Tetragonal Hg5SeTe4 from first principles

Hg5SeTe4 was modelled from Cd5SeTe4 (I-4m2; itself made from Zn5S4Se by substitution) by replacing Cd by Hg.

r2SCAN: meta-GGA DFT (VASP), gave the structure
PBEsol: plane-wave DFT (VASP), relaxed for itself
SevenNet-l3i5: machine-learned potential, relaxed for itself

Computing times, on virtual CPUs of a shared Intel Xeon server
Method | k-points | One run
r2SCAN (VASP) | 6×6×6 | 4 min on 6 CPUs
PBEsol (VASP) | 6×6×6 | 3.3 min on 1 CPU
TPSS (VASP) | 6×6×6 | 32 min on 4 CPUs
SevenNet-l3i5 | n/a | 1.1 s on 1 CPU
One run is the wall time to compute the 10-atom cell from scratch, at fixed geometry with those k-points, plus any analysis of its bands, orbitals and charges, which differs between methods.

Property | Method and value
Formation energy (eV/atom) | r2SCAN gives −0.197, PBEsol gives −0.150, SevenNet-l3i5 gives −0.176
Volume per atom (Å³) | r2SCAN gives 34.36, PBEsol gives 33.45, SevenNet-l3i5 gives 35.68
Bulk modulus (GPa) | SevenNet-l3i5 gives 35

It has no band gap in r2SCAN.

At 0 K, SevenNet-l3i5 finds no imaginary vibration in a supercell of 40 atoms.

The crystal is tetragonal (I-4m2). Its primitive cell in extended XYZ format, in Å:
10
Lattice="0 -4.6115 0 -4.6115 0 0 2.3058 -2.3058 -16.1547" pbc="T T T"
Se 0 -2.306 -8.077
Hg -2.306 -2.306 -6.627
Hg 0 -4.612 -9.528
Hg -2.306 -2.306 -12.83
Hg -2.306 -2.306 0
Hg 0 -4.612 -3.325
Te -2.306 -4.612 -11.173
Te 0 -2.306 -14.493
Te 0 -2.306 -1.662
Te -2.306 -4.612 -4.981